Relaxed structures: TaN

Biaxial strain was applied to TaN in the (001) plane. Positive strain is tensile. The atoms and the rest of the lattice relaxed, so that the only stress is the imposed one.

TaN (I41md), -2% biaxial strain in the (001) plane, relaxed in r2SCAN (VASP):
{"group": "I4_1md", "cell": {"a": 2.848, "c": 10.349}, "sites": [["N", "4a", 0, 0, 0.833], ["Ta", "4a", 0, 0, 0.251]]}

TaN (I41md), -2% biaxial strain in the (001) plane, relaxed in PBEsol (Quantum ESPRESSO):
{"group": "I4_1md", "cell": {"a": 2.829, "c": 10.289}, "sites": [["N", "4a", 0, 0, 0.8332], ["Ta", "4a", 0, 0, 0.2508]]}

TaN (I41md), -1% biaxial strain in the (001) plane, relaxed in r2SCAN (VASP):
{"group": "I4_1md", "cell": {"a": 2.877, "c": 10.301}, "sites": [["N", "4a", 0, 0, 0.8328], ["Ta", "4a", 0, 0, 0.2512]]}

TaN (I41md), -1% biaxial strain in the (001) plane, relaxed in PBEsol (Quantum ESPRESSO):
{"group": "I4_1md", "cell": {"a": 2.858, "c": 10.24}, "sites": [["N", "4a", 0, 0, 0.833], ["Ta", "4a", 0, 0, 0.251]]}

TaN (I41md), +1% biaxial strain in the (001) plane, relaxed in r2SCAN (VASP):
{"group": "I4_1md", "cell": {"a": 2.935, "c": 10.209}, "sites": [["N", "4a", 0, 0, 0.8327], ["Ta", "4a", 0, 0, 0.2513]]}

TaN (I41md), +1% biaxial strain in the (001) plane, relaxed in PBEsol (Quantum ESPRESSO):
{"group": "I4_1md", "cell": {"a": 2.916, "c": 10.147}, "sites": [["N", "4a", 0, 0, 0.8327], ["Ta", "4a", 0, 0, 0.2512]]}

TaN (I41md), +2% biaxial strain in the (001) plane, relaxed in r2SCAN (VASP):
{"group": "I4_1md", "cell": {"a": 2.964, "c": 10.165}, "sites": [["N", "4a", 0, 0, 0.8328], ["Ta", "4a", 0, 0, 0.2512]]}

TaN (I41md), +2% biaxial strain in the (001) plane, relaxed in PBEsol (Quantum ESPRESSO):
{"group": "I4_1md", "cell": {"a": 2.945, "c": 10.103}, "sites": [["N", "4a", 0, 0, 0.8327], ["Ta", "4a", 0, 0, 0.2513]]}

TaN (I41md), +2% biaxial strain in the (001) plane, other dimensions held, relaxed in r2SCAN (VASP):
{"group": "I4_1md", "cell": {"a": 2.964, "c": 10.254}, "sites": [["N", "4a", 0, 0, 0.8327], ["Ta", "4a", 0, 0, 0.2513]]}

TaN (I41md), +2% biaxial strain in the (001) plane, other dimensions held, relaxed in PBEsol (Quantum ESPRESSO):
{"group": "I4_1md", "cell": {"a": 2.945, "c": 10.193}, "sites": [["N", "4a", 0, 0, 0.8327], ["Ta", "4a", 0, 0, 0.2513]]}
